Relaxed structures: HfZrSSe3

In HfZrSSe3, a fraction x of the Zr atoms was replaced by Ti. Every composition used one cell of 12 atoms with 2 of these sites, and the atoms and the lattice relaxed.

HfZrSSe3 (C2/m), relaxed in rev-vdW-DF2 (VASP):
{"group": "C2/m", "cell": {"a": 25.215, "b": 3.719, "c": 6.434, "beta": 104.66}, "sites": [["Hf", "2a", 0, 0, 0], ["Hf", "2d", 0, 0.5, 0.5], ["S", "4i", 0.0573, 0, 0.3894], ["Se", "4i", 0.0656, 0.5, 0.8992], ["Se", "4i", 0.1835, 0.5, 0.3521], ["Se", "4i", 0.184, 0, 0.8496], ["Zr", "4i", 0.2495, 0, 0.2496]]}

Hf2ZrTiS2Se6 (Cm), relaxed in rev-vdW-DF2 (VASP):
{"group": "Cm", "cell": {"a": 25.103, "b": 3.658, "c": 6.332, "beta": 104.54}, "sites": [["Hf", "2a", 0, 0.5, 0.5012], ["Hf", "2a", 0.4995, 0.5, 0.0009], ["S", "2a", 0.0586, 0, 0.3917], ["S", "2a", 0.4413, 0.5, 0.6097], ["Se", "2a", 0.0665, 0.5, 0.9022], ["Se", "2a", 0.185, 0, 0.8615], ["Se", "2a", 0.1864, 0.5, 0.342], ["Se", "2a", 0.3135, 0.5, 0.1587], ["Se", "2a", 0.3162, 0, 0.6345], ["Se", "2a", 0.4326, 0, 0.101], ["Ti", "2a", 0.2497, 0, 0.2478], ["Zr", "2a", 0.2508, 0.5, 0.7487]]}

HfTiSSe3 (C2/m), relaxed in rev-vdW-DF2 (VASP):
{"group": "C2/m", "cell": {"a": 24.922, "b": 3.602, "c": 6.229, "beta": 104.35}, "sites": [["Hf", "2a", 0, 0, 0], ["Hf", "2d", 0, 0.5, 0.5], ["S", "4i", 0.0601, 0, 0.3924], ["Se", "4i", 0.0684, 0.5, 0.9018], ["Se", "4i", 0.1868, 0.5, 0.3554], ["Se", "4i", 0.1875, 0, 0.8534], ["Ti", "4i", 0.2496, 0, 0.2501]]}
